TaMo7 (P2/m)

TaMo7 was derived from WMo7 (P2/m; itself made from Mo by substitution) by replacing W by Ta.

PBE: plane-wave DFT (GPAW), gave the structure
PET-OMat-S: machine-learned potential, relaxed for itself

Computing times, on virtual CPUs of a shared server
Method | k-points | One run
PBE (GPAW) | 15×5×8 | 3.9 min on 8 CPUs
r2SCAN (VASP) | 15×5×8 | not given
PET-OMat-S | n/a | under 1 s on 1 CPU
One run is the wall time to compute the 8-atom cell from scratch, at fixed geometry with those k-points, plus any analysis of its bands, orbitals and charges, which differs between methods.

The density of states is a broadened average over interpolated bands, and can be 20% or more from the value at the Fermi level itself.

The crystal is monoclinic (P2/m). Its primitive cell in JSON:
{"lattice_angstrom": [[0.0, -0.4801, 2.7205], [8.9689, 0.0, 0.0], [0.0, 5.2578, -0.0039]], "species": ["Mo", "Mo", "Mo", "Mo", "Mo", "Mo", "Mo", "Ta"], "fractional": [[0.0, 0.0, 0.0], [0.7528, 0.2533, 0.2491], [0.5, 0.5, 0.5], [0.2472, 0.7467, 0.7509], [0.2472, 0.2533, 0.7509], [0.0, 0.5, 0.0], [0.7528, 0.7467, 0.2491], [0.5, 0.0, 0.5]]}

At 0 K, PET-OMat-S finds no imaginary vibration in a supercell of 64 atoms.

Formation energy (eV/atom): PBE gives −0.049, PET-OMat-S gives −0.049
Volume per atom (Å³): PBE gives 16.03, PET-OMat-S gives 16.06
Bulk modulus (GPa): PET-OMat-S gives 243
Density of states at E_F (states/eV per atom): PBE gives 0.57

It has no band gap in PBE, and the states at the Fermi level are mainly Mo d.